TaVC2 (P63mc)

This crystal was built from TiSiC2 (P63mc; itself made from SiC by substitution) by replacing Ti by Ta, then replacing Si by V.

How was it computed?
The geometry is from LDA (our DFT code, 420 eV cutoff) under symmetry constraints. Values from the machine-learned potential PET-MAD-S 1.6 and PBEsol (VASP) follow a separate relaxation.

Computing times, on virtual CPUs of a shared Intel Xeon (Granite Rapids) server
Method | k-points | One run
LDA (our DFT code) | 13×13×4 | 77 s on 1 CPU
PBEsol (VASP) | 13×13×4 | not given
PET-MAD-S 1.6 | n/a | under 1 s on 1 CPU
One run is the wall time to compute the 8-atom cell from scratch, at fixed geometry with those k-points, plus any analysis of its bands, orbitals and charges, which differs between methods.

The cell's proportions changed by 37% as it relaxed. The density of states is a broadened average over interpolated bands, and can be 20% or more from the value at the Fermi level itself. The formation energy's elemental references include diamond-cubic C.

Where are the atoms?
The crystal is hexagonal (P63mc). Its primitive cell in JSON:
{"lattice_angstrom": [[3.5104, 0.0, 0.0], [-1.7552, 3.0401, 0.0], [0.0, 0.0, 8.7789]], "species": ["C", "C", "C", "C", "V", "V", "Ta", "Ta"], "fractional": [[0.6667, 0.3333, 0.7356], [0.3333, 0.6667, 0.2356], [0.0, 0.0, 0.4698], [0.0, 0.0, 0.9698], [0.6667, 0.3333, 0.9536], [0.3333, 0.6667, 0.4536], [0.0, 0.0, 0.7171], [0.0, 0.0, 0.2171]]}

What does the calculation predict?
Method | Formation energy (eV/atom) | Volume per atom (Å³) | Density of states at E_F (states/eV per atom) | Highest phonon at Γ (cm⁻¹)
LDA | −0.054 | 11.71 | 0.58 | 703
PET-MAD-S 1.6 | −0.229 | 12.13 | n/a | 702
PBEsol | −0.059 | 11.99 | 0.61 | n/a

It has no band gap in LDA, and the states at the Fermi level are mainly V d and Ta d.

What is known of its stability?
At 0 K, LDA finds it unstable against strain.